Relaxed structures from a DFT study of Au on Hf's site in HfO2 (P21/c)

They can include metastable forms and reference structures, such as a clean host or a free molecule. Learned potentials proposed many of the starting structures, and made any amorphous part.

A periodic cell (AuHf23O48, charge -1), relaxed in r2SCAN:
72
Lattice="5.9776 -5.1817 -5.2301 5.9776 5.1817 -5.2301 3.3847 0 10.4407" pbc="T T T"
O 8.446 0.808 -7.032
Hf 10.275 -0.19 -6.817
Hf 7.361 -2.739 -6.349
Hf 7.32 2.322 -6.34
O 9.052 -1.696 -6.04
O 10.849 1.247 -5.3
O 6.223 -1.273 -5.131
O 11.382 -1.235 -5.105
O 6.172 3.79 -5.144
O 8.044 1.743 -4.419
O 8.033 -3.251 -4.345
Hf 9.796 2.784 -4.174
Hf 9.83 -2.324 -4.144
Hf 6.885 0.197 -3.722
Hf 11.987 0.241 -3.708
O 8.65 -0.813 -3.445
O 5.301 1.254 -2.757
O 10.425 1.345 -2.72
O 5.112 -3.732 -2.607
O 5.842 -1.318 -2.524
O 10.929 -1.322 -2.496
O 5.653 3.692 -2.442
O 2.534 0.888 -1.808
O 7.615 0.859 -1.819
O 12.733 0.858 -1.802
O 7.623 -4.309 -1.632
Hf 14.418 -0.257 -1.586
Hf 4.243 -0.234 -1.543
Hf 9.331 -0.215 -1.534
Hf 6.438 -2.845 -1.131
Hf 6.434 2.359 -1.106
O 8.179 3.414 -0.852
O 3.051 -1.751 -0.837
O 8.169 -1.714 -0.822
O 4.861 1.262 -0.123
O 9.978 1.255 -0.128
O 10.477 -1.257 0.102
O 5.358 -1.243 0.091
Au 1.216 0.157 0.81
O 7.171 1.726 0.822
O 12.283 1.731 0.794
O 7.148 -3.401 0.858
Hf 8.888 -2.376 1.065
Hf 8.902 2.791 1.052
Hf 5.992 0.208 1.522
Hf 11.124 0.216 1.504
O 2.715 -0.774 1.706
O 7.728 -0.853 1.789
O 12.818 -0.872 1.76
O 7.741 4.325 1.766
O 9.566 -3.848 2.471
O 9.536 1.33 2.471
O 4.449 1.365 2.493
O 4.907 -1.338 2.701
O 10.034 -1.334 2.705
O 10.044 3.831 2.71
O 6.732 0.841 3.43
Hf 3.281 -0.171 3.681
Hf 8.456 -0.231 3.69
Hf 5.57 -2.791 4.133
Hf 5.571 2.365 4.14
O 7.311 -1.759 4.394
O 7.296 3.432 4.397
O 9.14 -3.95 5.05
O 9.127 1.224 5.087
O 4.012 1.253 5.11
O 4.496 -1.256 5.332
O 6.311 1.707 6.03
Hf 8.059 -2.405 6.349
Hf 8.025 2.787 6.352
Hf 5.141 0.204 6.744
O 6.867 -0.89 7.022

A periodic cell (AuHf23O48, charge +1), relaxed in r2SCAN:
72
Lattice="5.9776 -5.1817 -5.2301 5.9776 5.1817 -5.2301 3.3847 0 10.4407" pbc="T T T"
O 8.475 0.878 -7.019
Hf 10.134 -0.249 -6.73
Hf 7.313 2.397 -6.33
O 8.974 -1.76 -5.98
O 10.832 1.266 -5.398
O 11.293 -1.272 -5.126
O 6.204 -1.189 -5.128
O 6.205 4.11 -5.049
O 7.938 -3.54 -4.397
O 8.029 1.756 -4.418
Hf 9.779 2.765 -4.187
Hf 9.733 -2.402 -4.119
Hf 6.862 0.238 -3.705
Hf 11.985 0.205 -3.738
O 8.568 -0.875 -3.43
O 5.344 -3.914 -2.801
O 10.399 1.323 -2.774
O 5.299 1.38 -2.716
O 5.763 -1.339 -2.516
O 10.893 -1.341 -2.527
O 5.861 3.856 -2.498
O 12.689 0.877 -1.859
O 7.663 -4.271 -1.795
O 2.487 0.882 -1.816
O 7.612 0.863 -1.809
Hf 14.439 -0.136 -1.551
Hf 4.194 -0.194 -1.541
Hf 9.341 -0.206 -1.549
Hf 6.423 -2.737 -1.094
Hf 6.472 2.351 -1.052
O 3.051 -1.722 -0.815
O 8.159 -1.716 -0.827
O 8.162 3.488 -0.814
O 4.87 1.249 -0.102
O 9.977 1.265 -0.137
O 5.371 -1.264 0.098
O 10.474 -1.243 0.093
O 7.181 -3.467 0.754
O 7.196 1.72 0.802
O 12.292 1.717 0.788
Hf 8.9 -2.362 1.062
Hf 8.904 2.825 1.093
Hf 6.005 0.219 1.516
Hf 11.112 0.218 1.506
O 7.714 -0.874 1.796
O 12.824 -0.893 1.848
O 2.718 -0.837 1.808
Au 0.975 0.107 1.759
O 7.716 4.322 1.785
O 9.56 -3.849 2.419
O 4.438 1.33 2.501
O 9.565 1.34 2.476
O 4.909 -1.34 2.714
O 10.02 -1.332 2.706
O 10.024 3.859 2.741
O 6.755 0.9 3.39
Hf 3.443 -0.225 3.748
Hf 8.461 -0.192 3.682
Hf 5.577 -2.815 4.132
Hf 10.619 -2.828 4.102
Hf 5.598 2.399 4.12
O 7.231 -1.651 4.411
O 7.329 3.492 4.412
O 8.953 -3.732 4.897
O 4.027 1.27 5.082
O 9.118 1.331 5.09
O 4.497 -1.251 5.348
O 6.329 1.745 6.007
Hf 8.046 -2.372 6.242
Hf 8.03 2.836 6.282
Hf 5.169 0.23 6.735
O 6.863 -0.857 7.019

A periodic cell (AuHf23O48, charge -3), relaxed in r2SCAN:
72
Lattice="5.9776 -5.1817 -5.2301 5.9776 5.1817 -5.2301 3.3847 0 10.4407" pbc="T T T"
O 8.442 0.809 -7.041
Hf 10.267 -0.207 -6.819
Hf 7.304 -2.815 -6.276
Hf 7.312 2.341 -6.344
O 9.037 -1.679 -6.046
O 10.891 1.2 -5.312
O 6.109 3.754 -5.252
O 11.376 -1.261 -5.094
O 6.227 -1.223 -5.124
O 8.061 1.7 -4.467
O 8.009 -3.209 -4.372
Hf 9.778 -2.331 -4.163
Hf 9.825 2.754 -4.151
Hf 6.879 0.211 -3.731
Hf 11.997 0.221 -3.695
O 8.64 -0.803 -3.426
O 5.314 1.258 -2.772
O 10.413 1.326 -2.723
O 5.121 -3.741 -2.607
O 5.859 -1.32 -2.518
O 10.903 -1.333 -2.497
O 5.644 3.691 -2.445
O 2.589 0.938 -1.877
O 7.625 0.884 -1.815
O 12.688 0.858 -1.806
O 7.656 -4.304 -1.607
Hf 4.245 -0.241 -1.564
Hf 9.328 -0.211 -1.524
Hf 14.459 -0.183 -1.515
Hf 6.443 -2.868 -1.141
Hf 6.426 2.367 -1.097
O 3.087 -1.776 -0.846
O 8.166 -1.711 -0.813
O 8.12 3.447 -0.74
O 4.865 1.252 -0.136
O 9.963 1.266 -0.125
O 5.363 -1.253 0.091
O 10.468 -1.244 0.111
Au 1.4 0.052 0.654
O 7.172 1.719 0.828
O 12.252 1.751 0.819
O 7.156 -3.405 0.875
Hf 8.903 -2.385 1.072
Hf 8.891 2.812 1.088
Hf 5.997 0.195 1.524
Hf 11.118 0.22 1.513
O 12.813 -0.862 1.752
O 7.756 -0.843 1.782
O 7.742 4.329 1.826
O 2.754 -1.125 2
O 9.59 -3.891 2.441
O 4.428 1.324 2.467
O 9.54 1.336 2.481
O 10.018 -1.365 2.719
O 5.088 -1.347 2.721
O 10.076 3.847 2.693
O 6.767 0.905 3.388
Hf 3.28 -0.227 3.69
Hf 8.458 -0.232 3.698
Hf 5.588 -2.783 4.142
Hf 5.578 2.37 4.123
O 7.217 -1.615 4.447
O 7.225 3.508 4.414
O 8.831 -3.666 4.867
O 9.114 1.229 5.08
O 4.042 1.279 5.11
O 4.462 -1.251 5.328
O 6.348 1.701 5.989
Hf 8.082 -2.435 6.323
Hf 8.036 2.815 6.319
Hf 5.17 0.21 6.722
O 6.874 -0.89 7.027

A periodic cell (AuHf23O48, charge -2, atomic moments summing to 1 μB), relaxed in r2SCAN:
72
Lattice="5.9776 -5.1817 -5.2301 5.9776 5.1817 -5.2301 3.3847 0 10.4407" pbc="T T T"
O 8.446 0.806 -7.031
Hf 10.276 -0.197 -6.822
Hf 7.345 -2.773 -6.316
Hf 7.314 2.339 -6.34
O 9.06 -1.701 -6.072
O 10.865 1.23 -5.307
O 6.118 3.756 -5.23
O 6.229 -1.253 -5.136
O 11.387 -1.242 -5.115
O 8.018 -3.181 -4.359
O 8.04 1.755 -4.423
Hf 9.802 -2.327 -4.162
Hf 9.813 2.78 -4.165
Hf 4.699 -2.427 -4.113
Hf 6.883 0.205 -3.73
Hf 11.989 0.231 -3.711
O 8.661 -0.777 -3.456
O 5.302 1.259 -2.765
O 10.419 1.343 -2.72
O 5.12 -3.736 -2.607
O 5.855 -1.323 -2.531
O 10.918 -1.323 -2.502
O 5.659 3.691 -2.458
O 2.539 0.879 -1.816
O 7.609 0.857 -1.812
O 12.717 0.853 -1.81
O 7.634 -4.327 -1.604
Hf 4.244 -0.243 -1.555
Hf 14.435 -0.234 -1.567
Hf 9.33 -0.212 -1.537
Hf 6.444 -2.856 -1.136
Hf 6.427 2.361 -1.108
O 3.065 -1.759 -0.841
O 8.179 -1.726 -0.836
O 8.176 3.405 -0.839
O 4.862 1.253 -0.13
O 9.976 1.254 -0.127
O 5.371 -1.25 0.083
O 10.475 -1.253 0.102
O 7.168 1.73 0.823
O 12.276 1.741 0.803
O 7.147 -3.393 0.868
Au 1.216 0.123 0.862
Hf 8.897 -2.382 1.064
Hf 8.901 2.796 1.057
Hf 5.995 0.202 1.521
Hf 11.128 0.217 1.509
O 12.827 -0.86 1.743
O 2.793 -0.857 1.79
O 7.75 -0.841 1.772
O 7.746 4.332 1.767
O 9.578 -3.86 2.451
O 9.538 1.337 2.472
O 4.448 1.357 2.482
O 5.004 -1.348 2.716
O 10.036 -1.346 2.708
O 10.057 3.837 2.69
O 6.746 0.858 3.416
Hf 3.295 -0.197 3.681
Hf 8.463 -0.232 3.688
Hf 5.584 -2.794 4.133
Hf 5.568 2.366 4.127
O 7.294 -1.725 4.398
O 7.248 3.465 4.385
O 9.018 -3.856 4.982
O 9.122 1.212 5.083
O 4.022 1.258 5.106
O 4.489 -1.255 5.324
O 6.322 1.707 6.016
Hf 8.029 2.797 6.321
Hf 5.154 0.202 6.733
O 6.878 -0.891 7.012

A periodic cell (AuHf23O48, atomic moments summing to 0.9 μB), relaxed in r2SCAN:
72
Lattice="5.9776 -5.1817 -5.2301 5.9776 5.1817 -5.2301 3.3847 0 10.4407" pbc="T T T"
O 8.466 0.898 -7.034
Hf 10.157 -0.237 -6.749
Hf 7.273 -2.82 -6.326
Hf 7.303 2.405 -6.321
O 8.997 -1.713 -6.017
O 10.839 1.27 -5.389
O 11.315 -1.252 -5.1
O 6.203 -1.188 -5.129
O 6.196 4.063 -5.045
O 8.005 -3.396 -4.447
O 8.03 1.76 -4.414
Hf 9.786 2.773 -4.185
Hf 9.734 -2.38 -4.137
Hf 6.866 0.232 -3.713
Hf 11.984 0.21 -3.726
O 8.594 -0.838 -3.429
O 5.334 -3.923 -2.792
O 10.405 1.335 -2.762
O 5.292 1.298 -2.743
O 5.78 -1.362 -2.524
O 10.902 -1.325 -2.5
O 5.687 3.73 -2.428
O 7.674 -4.269 -1.795
O 2.501 0.876 -1.822
O 7.606 0.863 -1.806
O 12.701 0.882 -1.847
Hf 4.206 -0.214 -1.551
Hf 9.336 -0.204 -1.542
Hf 14.447 -0.144 -1.535
Hf 6.429 -2.765 -1.106
Hf 6.441 2.344 -1.063
O 3.05 -1.723 -0.813
O 8.158 -1.716 -0.827
O 8.15 3.483 -0.823
O 4.869 1.248 -0.116
O 9.974 1.271 -0.135
O 5.376 -1.26 0.09
O 10.464 -1.243 0.102
O 7.181 -3.463 0.763
O 7.186 1.727 0.816
O 12.292 1.721 0.782
Hf 8.899 -2.364 1.068
Hf 8.89 2.828 1.087
Hf 6.002 0.223 1.516
Hf 11.105 0.23 1.511
O 7.713 -0.87 1.795
O 12.796 -0.875 1.812
O 2.734 -0.842 1.798
Au 0.981 0.088 1.753
O 7.72 4.328 1.793
O 9.568 -3.85 2.418
O 4.445 1.34 2.493
O 9.545 1.353 2.479
O 4.931 -1.337 2.717
O 10.016 -1.324 2.711
O 10.026 3.864 2.738
O 6.751 0.897 3.396
Hf 3.431 -0.226 3.73
Hf 8.462 -0.193 3.686
Hf 5.581 -2.812 4.134
Hf 5.595 2.401 4.123
O 7.24 -1.655 4.413
O 7.32 3.491 4.415
O 8.974 -3.74 4.899
O 4.024 1.267 5.079
O 9.117 1.322 5.087
O 4.489 -1.251 5.342
O 6.322 1.736 6.011
Hf 8.061 -2.393 6.247
Hf 8.023 2.833 6.31
Hf 5.167 0.224 6.734
O 6.859 -0.883 7.018

A periodic cell (AuHf23O48, charge -3), relaxed in r2SCAN:
72
Lattice="5.9776 -5.1817 -5.2301 5.9776 5.1817 -5.2301 3.3847 0 10.4407" pbc="T T T"
O 8.449 0.863 -7.117
Hf 10.249 -0.161 -6.846
Hf 7.302 -2.775 -6.363
Hf 7.291 2.384 -6.359
O 9.024 -1.637 -6.089
O 10.875 1.245 -5.322
O 6.168 3.829 -5.271
O 6.226 -1.213 -5.163
O 11.362 -1.217 -5.107
O 8.104 1.603 -4.585
O 8.007 -3.201 -4.494
Hf 9.791 -2.29 -4.204
Hf 9.79 2.756 -4.2
Hf 6.875 0.227 -3.758
Hf 12.015 0.245 -3.7
O 8.626 -0.82 -3.431
O 8.417 3.563 -2.99
O 5.329 1.294 -2.806
O 10.438 1.358 -2.748
O 5.144 -3.711 -2.628
O 5.865 -1.298 -2.542
O 10.912 -1.283 -2.51
O 5.622 3.739 -2.455
O 2.538 0.899 -1.851
O 7.646 0.926 -1.854
O 12.718 0.894 -1.805
O 7.658 -4.264 -1.576
Hf 4.25 -0.209 -1.586
Hf 9.332 -0.186 -1.548
Hf 14.49 -0.182 -1.508
Hf 6.43 -2.826 -1.142
Hf 6.471 2.429 -1.143
O 3.084 -1.765 -0.887
O 8.154 -1.67 -0.824
O 8.081 3.57 -0.616
O 4.902 1.308 -0.19
O 9.974 1.3 -0.15
O 5.346 -1.215 0.068
O 10.462 -1.224 0.081
O 7.194 1.736 0.802
O 12.283 1.776 0.757
O 7.147 -3.364 0.872
Hf 8.895 -2.352 1.047
Hf 8.902 2.853 1.1
Au 2.075 0.042 1.166
Hf 5.995 0.254 1.486
Hf 11.133 0.256 1.476
O 12.821 -0.821 1.709
O 7.731 -0.822 1.765
O 7.736 4.343 1.856
O 9.597 -3.839 2.409
O 4.466 1.408 2.45
O 9.531 1.359 2.469
O 10.091 3.881 2.65
O 4.948 -1.27 2.659
O 10.018 -1.313 2.675
O 6.756 0.91 3.384
Hf 3.266 -0.234 3.687
Hf 8.458 -0.197 3.669
Hf 5.586 -2.758 4.098
Hf 5.58 2.402 4.113
O 7.26 -1.654 4.375
O 7.232 3.535 4.399
O 9.018 -3.768 4.916
O 4.039 1.278 5.081
O 9.104 1.254 5.062
O 4.492 -1.236 5.292
O 6.35 1.749 5.992
Hf 8.118 -2.439 6.282
Hf 8.087 2.878 6.277
Hf 5.188 0.234 6.691
O 6.905 -0.862 6.979

A periodic cell (AuHf47O96, charge -1), relaxed in r2SCAN:
144
Lattice="-4.249 10.3634 -5.2171 -4.249 -10.3634 -5.2171 -6.8419 0 10.4537" pbc="T T T"
O -8.831 -1.484 -7.639
O -6.861 -4.34 -7.018
Hf -10.192 -0.19 -6.776
O -6.858 0.878 -6.833
Hf -8.044 -2.822 -6.304
Hf -8.046 2.336 -6.322
O -6.302 -1.766 -6.056
O -6.315 3.478 -6.016
O -4.467 -9.131 -5.372
O -4.482 -3.931 -5.341
O -9.606 1.242 -5.266
O -4.478 1.258 -5.323
O -4.479 6.411 -5.34
O -9.097 -1.259 -5.073
O -7.285 -3.467 -4.39
O -7.304 6.899 -4.404
O -7.321 1.773 -4.342
Hf -5.543 -7.585 -4.068
Hf -10.675 -2.356 -4.138
Hf -5.572 -2.374 -4.143
Hf -5.586 2.807 -4.133
Hf -5.59 7.978 -4.067
Hf -8.454 -4.971 -3.688
Hf -3.344 -4.964 -3.697
Hf -8.462 0.226 -3.686
Hf -3.37 0.215 -3.711
Hf -8.462 5.392 -3.691
Hf -3.348 5.382 -3.699
O -6.737 -6.067 -3.404
O -11.858 -0.863 -3.392
O -6.733 -0.858 -3.426
O -6.743 4.32 -3.405
O -10.022 -3.848 -2.722
O -4.918 -3.839 -2.73
O -10.035 1.335 -2.688
O -4.918 1.324 -2.724
O -4.924 6.436 -2.738
O -5.107 -8.909 -2.583
O -4.394 -6.473 -2.495
O -9.549 -1.336 -2.482
O -4.427 -1.335 -2.491
O -9.544 3.845 -2.481
O -4.428 3.823 -2.491
O -7.717 -4.324 -1.795
O -2.599 -4.295 -1.81
O -7.726 0.849 -1.774
O -12.814 0.902 -1.781
O -2.603 0.862 -1.816
O -7.72 6.049 -1.788
Hf -5.99 -5.409 -1.519
Hf -11.11 -0.218 -1.512
Hf -5.995 -0.217 -1.525
Hf -5.997 4.956 -1.523
Hf -8.885 -2.811 -1.09
Hf -3.788 -2.811 -1.083
Hf -8.892 2.365 -1.074
Hf -3.767 2.37 -1.077
Hf -8.867 7.576 -1.077
O -7.177 -6.908 -0.795
O -12.292 -1.737 -0.808
O -7.171 -1.73 -0.812
O -2.079 -1.726 -0.798
O -7.174 3.445 -0.803
O -2.038 3.428 -0.808
O -7.18 8.661 -0.784
O -10.458 -3.924 -0.113
O -5.358 -3.925 -0.119
O -10.476 1.262 -0.087
O -5.351 1.256 -0.116
O -5.355 6.43 -0.11
O -10.454 6.451 -0.11
O -9.976 -6.434 0.127
O -4.88 -6.428 0.125
O -9.969 -1.257 0.113
O -4.874 -1.254 0.117
O -9.95 3.943 0.125
O -4.858 3.922 0.116
O -8.156 -8.633 0.825
O -13.256 -3.466 0.821
O -8.151 -3.455 0.807
Au -14.131 0.161 0.84
O -8.164 1.724 0.825
O -3.041 1.725 0.812
O -8.148 6.913 0.822
O -13.286 1.933 0.907
Hf -6.422 -7.562 1.094
Hf -11.525 -2.395 1.08
Hf -6.432 -2.371 1.087
Hf -11.492 2.849 1.122
Hf -6.432 2.8 1.086
Hf -9.314 -4.96 1.532
Hf -9.346 0.211 1.546
Hf -4.215 0.222 1.534
Hf -9.307 5.407 1.531
O -12.631 -0.785 1.736
O -7.601 -6.043 1.811
O -7.619 -0.87 1.804
O -2.532 -0.87 1.795
O -7.594 4.314 1.806
O -12.674 4.374 1.801
O -10.89 -3.856 2.5
O -5.776 -3.845 2.492
O -5.805 1.336 2.495
O -10.89 1.364 2.522
O -10.874 6.523 2.499
O -10.393 -6.504 2.734
O -10.435 -1.341 2.719
O -5.311 -1.339 2.728
O -5.289 3.837 2.731
O -10.389 3.86 2.746
O -10.41 9.028 2.737
O -8.578 -4.297 3.42
O -3.511 0.839 3.433
O -8.59 0.858 3.43
O -8.567 6.028 3.426
Hf -11.989 -5.41 3.716
Hf -6.849 -5.373 3.691
Hf -12.071 -0.17 3.705
Hf -6.864 -0.216 3.698
Hf -11.989 4.961 3.719
Hf -6.846 4.952 3.698
Hf -9.722 -7.919 4.123
Hf -9.775 -2.793 4.138
Hf -4.632 2.359 4.138
Hf -9.753 7.516 4.132
Hf -9.759 2.369 4.155
O -8.008 -6.877 4.419
O -8.043 -1.719 4.413
O -8.03 3.45 4.416
O -6.211 1.256 5.109
O -10.838 -6.44 5.341
O -10.853 -1.255 5.347
O -5.733 -1.249 5.344
O -10.893 8.965 5.329
O -10.828 3.912 5.353
O -9.018 -3.446 6.028
O -9.004 1.709 6.036
Hf -7.294 -2.381 6.298
Hf -7.292 2.801 6.309
Hf -5.073 0.222 6.756
O -8.479 -0.877 7.021
O -8.462 4.3 7.036
O -6.633 1.343 7.715
Hf -7.766 -0.259 8.886

A periodic cell (AuHf47O96, charge +1), relaxed in r2SCAN:
144
Lattice="-4.249 10.3634 -5.2171 -4.249 -10.3634 -5.2171 -6.8419 0 10.4537" pbc="T T T"
Au -7.519 0.1 -8.662
O -9.121 1.262 -8.002
O -8.607 -1.332 -7.696
O -6.851 -4.291 -7.022
O -6.809 0.908 -6.99
Hf -10.297 -0.226 -6.711
Hf -8.061 2.436 -6.275
Hf -8.003 -2.831 -6.248
O -6.31 -1.69 -6.003
O -6.331 3.473 -6.002
O -4.649 -8.929 -5.519
O -9.608 1.27 -5.356
O -4.496 -3.908 -5.329
O -4.493 1.263 -5.318
O -4.485 6.486 -5.32
O -9.129 -1.255 -5.097
O -7.279 -3.465 -4.392
O -7.289 1.712 -4.427
O -7.293 6.91 -4.397
Hf -5.569 -7.568 -4.182
Hf -10.694 -2.384 -4.111
Hf -5.564 -2.373 -4.111
Hf -5.583 2.825 -4.112
Hf -5.587 8.01 -4.137
Hf -8.47 -4.98 -3.674
Hf -3.361 -4.967 -3.683
Hf -8.466 0.211 -3.685
Hf -3.354 0.23 -3.674
Hf -8.483 5.407 -3.668
Hf -3.361 5.417 -3.678
O -6.761 -6.059 -3.4
O -11.865 -0.883 -3.393
O -6.752 -0.872 -3.4
O -6.769 4.315 -3.396
O -10.042 -3.852 -2.703
O -4.92 -3.849 -2.709
O -10.039 1.326 -2.721
O -4.945 1.349 -2.717
O -4.93 6.561 -2.696
O -4.469 -6.541 -2.487
O -9.549 -1.338 -2.482
O -4.441 -1.333 -2.48
O -9.565 3.841 -2.463
O -4.454 3.872 -2.482
O -7.731 -4.311 -1.789
O -2.614 -4.311 -1.787
O -12.846 0.863 -1.792
O -7.732 0.869 -1.796
O -2.651 0.88 -1.808
O -7.735 6.057 -1.789
Hf -6.026 -5.397 -1.521
Hf -11.128 -0.217 -1.509
Hf -6.014 -0.215 -1.509
Hf -6.023 4.972 -1.503
Hf -8.895 -2.803 -1.071
Hf -3.781 -2.801 -1.069
Hf -8.909 2.365 -1.065
Hf -3.81 2.389 -1.071
Hf -8.924 7.542 -1.059
O -7.194 -6.891 -0.775
O -12.286 -1.731 -0.785
O -7.18 -1.725 -0.786
O -2.037 -1.714 -0.794
O -7.201 3.465 -0.787
O -2.132 3.525 -0.789
O -7.197 8.636 -0.783
O -10.476 -3.928 -0.096
O -5.351 -3.926 -0.101
O -10.482 1.246 -0.09
O -5.369 1.255 -0.103
O -10.479 6.415 -0.089
O -5.346 6.433 -0.091
O -9.987 -6.437 0.131
O -4.873 -6.44 0.132
O -9.976 -1.266 0.134
O -4.866 -1.257 0.135
O -4.894 3.923 0.133
O -10.017 3.898 0.16
O -8.155 -8.658 0.809
O -8.16 -3.476 0.827
O -13.279 -3.431 0.838
O -8.163 1.711 0.821
O -3.054 1.716 0.808
O -8.163 6.891 0.826
O -13.366 1.622 0.862
Hf -6.452 -7.563 1.104
Hf -11.521 -2.431 1.07
Hf -6.442 -2.382 1.106
Hf -11.578 2.777 1.14
Hf -6.451 2.804 1.101
Hf -9.325 -4.984 1.549
Hf -9.329 0.21 1.536
Hf -4.224 0.217 1.534
Hf -9.347 5.392 1.544
O -12.626 -0.853 1.843
O -7.62 -0.878 1.824
O -2.496 -0.882 1.849
O -7.63 4.306 1.827
O -7.636 -6.091 1.859
O -12.752 4.283 1.858
O -10.889 -3.865 2.51
O -5.809 -3.86 2.52
O -10.9 1.319 2.531
O -5.782 1.327 2.503
O -10.908 6.51 2.52
O -10.439 -6.536 2.743
O -10.423 -1.355 2.748
O -5.307 -1.342 2.748
O -5.312 3.846 2.74
O -10.434 3.837 2.751
O -10.433 9.027 2.78
O -8.601 0.86 3.438
O -3.463 0.885 3.423
O -8.602 6.058 3.44
O -8.6 -4.348 3.453
Hf -11.987 -5.397 3.719
Hf -6.894 -5.441 3.746
Hf -6.878 -0.223 3.714
Hf -11.986 4.98 3.725
Hf -6.877 4.965 3.702
Hf -11.885 -0.24 3.778
Hf -9.824 -8.031 4.138
Hf -4.66 2.377 4.146
Hf -9.748 -2.836 4.163
Hf -9.759 2.381 4.158
Hf -9.752 7.565 4.151
O -8.047 -1.736 4.437
O -8.049 3.462 4.425
O -8.095 -6.946 4.507
O -6.219 1.254 5.098
O -10.861 -6.403 5.355
O -10.826 -1.258 5.367
O -5.748 -1.269 5.364
O -10.865 3.949 5.361
O -10.859 9.275 5.425
O -9.032 1.735 6.045
O -9.022 -3.474 6.055
Hf -7.315 -2.37 6.345
Hf -7.31 2.812 6.316
Hf -5.08 0.207 6.75
O -8.486 -0.858 7.043
O -8.488 4.325 7.036
O -6.642 1.314 7.671
Hf -7.748 -0.149 8.939

A periodic cell (AuHf47O96, charge -3), relaxed in r2SCAN:
144
Lattice="-4.249 10.3634 -5.2171 -4.249 -10.3634 -5.2171 -6.8419 0 10.4537" pbc="T T T"
O -8.859 -1.48 -7.626
O -6.831 -4.291 -7.052
Hf -10.195 -0.194 -6.773
O -6.832 0.876 -6.737
Hf -8.003 -2.79 -6.323
Hf -8.051 2.326 -6.311
O -6.317 3.473 -6.009
O -6.398 -1.656 -5.789
O -4.598 -8.987 -5.493
O -4.494 -3.904 -5.341
O -9.608 1.241 -5.253
O -4.468 1.233 -5.302
O -4.5 6.384 -5.347
O -9.111 -1.25 -5.051
O -7.267 -3.506 -4.381
O -7.279 6.905 -4.405
O -7.338 1.777 -4.299
Hf -5.489 -7.651 -4.112
Hf -10.663 -2.362 -4.138
Hf -5.577 -2.375 -4.072
Hf -5.587 2.784 -4.127
Hf -5.529 8.035 -4.12
Hf -8.423 -4.991 -3.689
Hf -3.351 -4.962 -3.703
Hf -8.47 0.218 -3.658
Hf -3.347 0.211 -3.687
Hf -8.446 5.403 -3.697
Hf -3.347 5.369 -3.72
O -6.724 -6.096 -3.388
O -11.846 -0.871 -3.392
O -6.734 4.322 -3.413
O -6.767 -0.882 -3.331
O -4.902 6.438 -2.771
O -10.007 -3.86 -2.735
O -4.91 -3.865 -2.705
O -10.041 1.33 -2.677
O -4.935 1.311 -2.714
O -5.092 -8.922 -2.568
O -4.366 -6.49 -2.502
O -9.556 -1.342 -2.457
O -4.441 -1.342 -2.475
O -9.535 3.842 -2.486
O -4.437 3.809 -2.494
O -7.706 -4.334 -1.783
O -2.588 -4.287 -1.812
O -12.835 0.865 -1.787
O -2.616 0.873 -1.819
O -7.707 6.051 -1.8
O -7.736 0.848 -1.742
Hf -5.977 -5.433 -1.53
Hf -11.136 -0.235 -1.482
Hf -6.003 -0.218 -1.495
Hf -5.976 4.972 -1.536
Hf -8.888 -2.827 -1.083
Hf -3.766 -2.807 -1.062
Hf -8.893 2.37 -1.066
Hf -3.757 2.37 -1.074
Hf -8.867 7.568 -1.08
O -7.172 -6.917 -0.788
O -12.274 -1.8 -0.831
O -7.181 -1.741 -0.789
O -2.143 -1.655 -0.782
O -7.169 3.454 -0.813
O -2.104 3.506 -0.783
O -7.191 8.664 -0.778
O -10.433 -3.97 -0.123
O -5.35 -3.929 -0.109
O -10.463 1.261 -0.089
O -5.349 1.265 -0.106
O -10.454 6.448 -0.112
O -5.324 6.452 -0.141
O -9.976 -6.459 0.129
O -4.872 -6.432 0.121
O -9.993 -1.27 0.134
O -4.89 -1.251 0.131
O -9.959 3.937 0.121
O -4.87 3.933 0.119
O -8.147 -8.636 0.826
O -8.156 -3.464 0.819
O -8.158 1.728 0.827
O -3.041 1.723 0.814
O -13.332 1.979 0.805
O -8.134 6.9 0.799
Hf -6.413 -7.569 1.098
Hf -11.549 -2.464 1.082
Hf -6.437 -2.379 1.095
Hf -11.536 2.846 1.088
Hf -6.432 2.8 1.081
Au -13.281 0.03 1.222
Hf -9.313 -4.987 1.534
Hf -4.205 0.221 1.534
Hf -9.317 5.412 1.529
Hf -9.355 0.211 1.553
O -7.591 -6.043 1.8
O -7.614 -0.868 1.802
O -2.528 -0.861 1.796
O -7.6 4.306 1.79
O -12.683 4.377 1.797
O -12.912 -1.644 2.274
O -10.869 -3.873 2.498
O -5.765 -3.848 2.491
O -5.8 1.333 2.49
O -10.877 1.376 2.527
O -10.89 6.535 2.497
O -10.407 -6.517 2.732
O -10.398 -1.308 2.722
O -5.31 -1.344 2.726
O -5.297 3.831 2.733
O -10.4 3.866 2.744
O -10.386 9.039 2.687
O -8.569 -4.296 3.418
O -3.516 0.837 3.435
O -8.575 0.868 3.426
O -8.562 6.037 3.363
Hf -11.994 -5.414 3.725
Hf -6.853 -5.389 3.695
Hf -12.091 -0.273 3.747
Hf -6.862 -0.215 3.689
Hf -11.989 4.949 3.717
Hf -6.872 4.949 3.683
Hf -9.789 -7.991 4.137
Hf -9.768 -2.793 4.137
Hf -9.778 2.354 4.149
Hf -4.633 2.359 4.138
Hf -9.798 7.54 4.129
O -8.012 -6.878 4.384
O -8.045 -1.711 4.418
O -8.044 3.454 4.418
O -6.201 1.247 5.09
O -10.91 8.97 5.209
O -10.846 -6.397 5.333
O -5.728 -1.256 5.323
O -10.849 -1.279 5.363
O -10.831 3.886 5.352
O -8.955 6.717 5.893
O -9.016 -3.449 6.021
O -8.994 1.691 6.024
Hf -7.298 -2.36 6.308
Hf -7.293 2.794 6.308
Hf -5.068 0.208 6.741
O -8.476 -0.884 7.048
O -8.481 4.254 7.066
O -6.623 1.32 7.669
Hf -7.701 -0.216 8.962
